Crystal record: Ti2ZrSe5Te (P3m1)

Ti2ZrSe5Te was modelled from Hf2ZrSe5Te (P3m1; itself made from HfSe2 by substitution) by replacing Hf by Ti.

How was it computed?
The geometry is from r2SCAN+rVV10 (VASP, 450 eV cutoff) under symmetry constraints. Single-point runs followed with the hybrid HSE06 (VASP). Values from rev-vdW-DF2 (VASP) follow a separate relaxation.

Computing times, on virtual CPUs of a shared AMD EPYC server
Method | k-points | One run
r2SCAN+rVV10 (VASP) | 9×9×2 | 5.7 min on 2 CPUs
rev-vdW-DF2 (VASP) | 9×9×2 | 2.1 min on 4 CPUs
rMS-RPBEl (VASP) | 9×9×2 | 7.9 min on 1 CPU
r2SCAN (VASP) | 9×9×2 | 16 min on 1 CPU
HSE06 (VASP) | 8×8×2 | 9.7 min on 16 CPUs
One run is the wall time to compute the 9-atom cell from scratch, at fixed geometry with those k-points, plus any analysis of its bands, orbitals and charges, which differs between methods. HSE06 (VASP) takes its exact exchange from every second k-point along each axis.

HSE06 tends to make a metal's bands too wide and its moments too large, so a GGA is often nearer to measurement. The density of states is a broadened average over interpolated bands, and can be 20% or more from the value at the Fermi level itself.

Where are the atoms?
The crystal is trigonal (P3m1). Its primitive cell in extended XYZ format, in Å:
9
Lattice="3.6759 0 0 -1.8379 3.1834 0 0 0 18.6533" pbc="T T T"
Se 1.838 1.061 4.522
Se 0 2.122 1.502
Se 1.838 1.061 10.949
Se 1.838 1.061 17.215
Se 0 2.122 14.192
Zr 0 0 12.574
Te 0 2.122 7.723
Ti 0 0 0.028
Ti 0 0 5.907

What does the calculation predict?
Property | r2SCAN+rVV10 | HSE06 | rev-vdW-DF2
Formation energy (eV/atom) | −1.308 | n/a | −1.141
Volume per atom (Å³) | 24.25 | n/a | 23.55
Density of states at E_F (states/eV per atom) | 0.22 | 0.14 | 0.31

It has no band gap in r2SCAN+rVV10. It has none in HSE06 either.